LiPdCu6 (P4/mmm)

LiPdCu6 was built from PdCu3 (I4/mmm) by making a 1 + 1 superlattice of Pd and Li (001) planes.

The geometry is from r2SCAN (our DFT code, 500 eV cutoff) under symmetry constraints. Single-point runs followed with the hybrid HSE03+SOC (our DFT code). Values from the hybrid HSE06 (our DFT code) and PBEsol (our DFT code) follow a separate relaxation.

Computing times, on virtual CPUs of a shared Intel Xeon server
Method | k-points | One run
r2SCAN (our DFT code) | 10×10×5 | 81 s on 1 CPU
r2SCAN (GPAW) | 10×10×5 | not given
PBEsol (our DFT code) | 10×10×5 | 44 s on 1 CPU
v2-sregTM (VASP) | 10×10×5 | not given
r2SCAN+SOC (our DFT code) | 10×10×5 | 2.3 min on 2 CPUs
HSE03+SOC (our DFT code) | 10×10×5 | 4.7 min on 16 CPUs
HSE06 (our DFT code) | 10×10×5 | 88 s on 8 CPUs
One run is the wall time to compute the 8-atom cell from scratch, at fixed geometry with those k-points, plus any analysis of its bands, orbitals and charges, which differs between methods.

HSE06 tends to make a metal's bands too wide and its moments too large, so a GGA is often nearer to measurement. HSE03+SOC tends to make a metal's bands too wide and its moments too large, so a GGA is often nearer to measurement. HSE03 is the screened hybrid HSE with about the range that was first printed for it, which is shorter than HSE06's. The density of states is a broadened average over interpolated bands, and can be 20% or more from the value at the Fermi level itself.

Property | Method and value
Formation energy (eV/atom) | r2SCAN gives −0.061, HSE06 gives −0.105, PBEsol gives −0.061
Volume per atom (Å³) | r2SCAN gives 11.96, HSE06 gives 12.46, PBEsol gives 11.80
Bulk modulus (GPa) | PBEsol gives 139
Density of states within 0.4 eV of E_F (states/eV per atom) | r2SCAN gives 0.26, HSE06 gives 0.20, PBEsol gives 0.28, HSE03+SOC gives 0.21
Shear modulus (GPa) | PBEsol gives 55
Debye temperature from elasticity (K) | PBEsol gives 367

It has no band gap in r2SCAN. It has none in HSE03+SOC or HSE06 either.

At 0 K, PBEsol finds no imaginary vibration at the zone centre.

The crystal is tetragonal (P4/mmm). Its primitive cell in POSCAR format:
LiPdCu6
1.0
3.6531 0 0
0 3.6531 0
0 0 7.1727
Cu Li Pd
6 1 1
Direct
0.5 0.5 0
0 0 0.5
0.5 0 0.243
0 0.5 0.757
0 0.5 0.243
0.5 0 0.757
0 0 0
0.5 0.5 0.5